Li2SrTaNbO7 (P4/mmm)

This crystal was derived from Li2SrNb2O7 (I4/mmm) by making a 2 + 2 superlattice of Nb and Ta (001) planes.

Method
VASP relaxed the cell in PBEsol, with PBE PAW potentials (Li_sv, O, Sr_sv, Nb_sv, Ta_pv), a 520 eV cutoff, Gaussian smearing of 0.02 eV. That geometry also served for the hybrid PBE0@PBE (GPAW). A copy was also relaxed with the machine-learned potential SevenNet-l3i5.

Computing times, on virtual CPUs of a shared server
Method | k-points | One run
PBEsol (VASP) | 5×5×1 | not given
PBE0@PBE (GPAW) | 3×3×1 | 2 min on 6 CPUs
SevenNet-l3i5 | n/a | 1.8 s on 1 CPU
One run is the wall time to compute the 24-atom cell from scratch, at fixed geometry with those k-points, plus any analysis of its bands, orbitals and charges, which differs between methods.

The PBE0@PBE k-mesh misses a band edge, which was reached by a step of 0.20 eV along the PBEsol bands.

Structure
The crystal is tetragonal (P4/mmm). Its primitive cell in POSCAR format:
Li2SrTaNbO7
1.0
3.947 0 0
0 3.947 0
0 0 18.0834
Li O Sr Ta Nb
4 14 2 2 2
Direct
0 0.5 0.2488
0.5 0 0.7512
0.5 0 0.2488
0 0.5 0.7512
0 0.5 0.1046
0.5 0 0.6046
0.5 0 0.1046
0 0.5 0.6046
0.5 0.5 0.2185
0 0 0.7195
0 0.5 0.3954
0.5 0 0.8954
0 0 0.2805
0.5 0.5 0.7815
0.5 0.5 0
0 0 0.5
0.5 0 0.3954
0 0.5 0.8954
0 0 0
0.5 0.5 0.5
0 0 0.3846
0 0 0.6154
0.5 0.5 0.8848
0.5 0.5 0.1152

Properties
Property | Method and value
Band gap (eV) | PBEsol gives 1.58, PBE0@PBE gives 4.23
Formation energy (eV/atom) | PBEsol gives −2.842, SevenNet-l3i5 gives −2.706
Volume per atom (Å³) | PBEsol gives 11.74, SevenNet-l3i5 gives 12.33
Bulk modulus (GPa) | SevenNet-l3i5 gives 109

In PBEsol the gap is indirect; the valence edge is mainly O p; the conduction edge is mainly Nb d. mBJ in the program VASP has no result, as it failed a test of convergence.

Stability
At 0 K, SevenNet-l3i5 finds it unstable, with imaginary vibration at the zone centre (down to 80i cm⁻¹).